Relaxed structures: TiWO5

In TiWO5, every Ti atom was replaced by V or Hf. Each began in the structure of TiWO5, and the atoms and the lattice relaxed within its symmetry.

HfWO5 (Pmn21), unstable to distortion according to a learned potential, relaxed in PBE:
{"group": "Pmn2_1", "cell": {"a": 3.851, "b": 3.958, "c": 13.391}, "sites": [["Hf", "2a", 0, 0.994, 0.8538], ["O", "2a", 0, 0.0219, 0.6699], ["O", "2a", 0, 0.4789, 0.1498], ["O", "2a", 0, 0.4945, 0.8706], ["O", "2a", 0, 0.985, 0.0137], ["O", "2a", 0, 0.9981, 0.2961], ["W", "2a", 0, 0.9245, 0.146]]}

HfWO5 (Pmn21), held on the lattice of TiWO5, relaxed in PBE:
{"group": "Pmn2_1", "cell": {"a": 3.802, "b": 3.939, "c": 12.656}, "sites": [["Hf", "2a", 0, 0.9833, 0.853], ["O", "2a", 0, 0.0455, 0.6689], ["O", "2a", 0, 0.4478, 0.1507], ["O", "2a", 0, 0.4867, 0.8668], ["O", "2a", 0, 0.9743, 0.0118], ["O", "2a", 0, 0.9954, 0.3001], ["W", "2a", 0, 0.8914, 0.1487]]}
